Relaxed structures: Ga2Al2AsSb3

In Ga2Al2AsSb3, every Al atom was replaced by B or In. Each began in the structure of Ga2Al2AsSb3, and the atoms and the lattice relaxed within its symmetry.

Ga2In2AsSb3 (Pm), relaxed in PBEsol (VASP):
{"group": "Pm", "cell": {"a": 7.245, "b": 4.375, "c": 7.574, "beta": 90.04}, "sites": [["As", "1b", 0.6093, 0.5, 0.3321], ["Ga", "1a", 0.5062, 0, 0.1795], ["Ga", "1b", 0.5087, 0.5, 0.6517], ["In", "1a", 0.0036, 0, 0.8351], ["In", "1b", 0.9749, 0.5, 0.3334], ["Sb", "1a", 0.1385, 0, 0.1745], ["Sb", "1a", 0.6158, 0, 0.8331], ["Sb", "1b", 0.1433, 0.5, 0.6606]]}
